Relaxed structures: U2O2Cl5

In U2O2Cl5, every U atom was replaced by La, Ce or Lu. Each began in the structure of U2O2Cl5, and the atoms and the lattice relaxed within its symmetry.

U2O2Cl5 (Cmmm), spin-polarized, relaxed in LDA+U (our DFT code):
{"group": "Cmmm", "cell": {"a": 8.314, "b": 13.626, "c": 4.089}, "sites": [["Cl", "2a", 0, 0, 0], ["Cl", "8p", 0.1886, 0.3616, 0], ["O", "4j", 0, 0.1983, 0.5], ["U", "4i", 0, 0.198, 0]]}

La2O2Cl5 (Cmmm), unstable to distortion according to a learned potential, relaxed in LDA+U (our DFT code):
{"group": "Cmmm", "cell": {"a": 9.698, "b": 20.416, "c": 4.249}, "sites": [["Cl", "2a", 0, 0, 0], ["Cl", "8p", 0.1278, 0.2629, 0], ["La", "4i", 0, 0.1368, 0], ["O", "4j", 0, 0.1358, 0.5]]}

La2O2Cl5 (Cmmm), unstable to distortion according to a learned potential, relaxed in r2SCAN (our DFT code):
{"group": "Cmmm", "cell": {"a": 9.935, "b": 20.908, "c": 4.302}, "sites": [["Cl", "2a", 0, 0, 0], ["Cl", "8p", 0.128, 0.2629, 0], ["La", "4i", 0, 0.1366, 0], ["O", "4j", 0, 0.1354, 0.5]]}

Ce2O2Cl5 (Cmmm), unstable to distortion according to a learned potential, relaxed in LDA+U (our DFT code):
{"group": "Cmmm", "cell": {"a": 8.225, "b": 13.441, "c": 4.085}, "sites": [["Ce", "4i", 0, 0.2059, 0], ["Cl", "2a", 0, 0, 0], ["Cl", "8p", 0.1931, 0.3719, 0], ["O", "4j", 0, 0.2048, 0.5]]}

Lu2O2Cl5 (Cmmm), unstable to distortion according to a learned potential, relaxed in LDA+U (our DFT code):
{"group": "Cmmm", "cell": {"a": 7.796, "b": 12.976, "c": 4.011}, "sites": [["Cl", "2a", 0, 0, 0], ["Cl", "8p", 0.1934, 0.3746, 0], ["Lu", "4i", 0, 0.2063, 0], ["O", "4j", 0, 0.2165, 0.5]]}

Lu2O2Cl5 (Cmmm), unstable to distortion according to a learned potential, relaxed in r2SCAN (our DFT code):
{"group": "Cmmm", "cell": {"a": 8.125, "b": 13.441, "c": 4.08}, "sites": [["Cl", "2a", 0, 0, 0], ["Cl", "8p", 0.1991, 0.3695, 0], ["Lu", "4i", 0, 0.2072, 0], ["O", "4j", 0, 0.2167, 0.5]]}

Lu2O2Cl5 (Cmmm), held on the lattice of U2O2Cl5, relaxed in PBEsol (VASP):
{"group": "Cmmm", "cell": {"a": 8.301, "b": 13.669, "c": 4.095}, "sites": [["Cl", "2a", 0, 0, 0], ["Cl", "8p", 0.2071, 0.3652, 0], ["Lu", "4i", 0, 0.2059, 0], ["O", "4j", 0, 0.235, 0.5]]}

Lu2O2Cl5 (Cmmm), held on the lattice of U2O2Cl5, relaxed in LDA+U (our DFT code):
{"group": "Cmmm", "cell": {"a": 8.314, "b": 13.624, "c": 4.089}, "sites": [["Cl", "2a", 0, 0, 0], ["Cl", "8p", 0.2068, 0.3621, 0], ["Lu", "4i", 0, 0.2078, 0], ["O", "4j", 0, 0.2186, 0.5]]}

Lu2O2Cl5 (Cmmm), held on the lattice of U2O2Cl5, relaxed in r2SCAN (our DFT code):
{"group": "Cmmm", "cell": {"a": 8.462, "b": 13.926, "c": 4.097}, "sites": [["Cl", "2a", 0, 0, 0], ["Cl", "8p", 0.2055, 0.3611, 0], ["Lu", "4i", 0, 0.2062, 0], ["O", "4j", 0, 0.2168, 0.5]]}
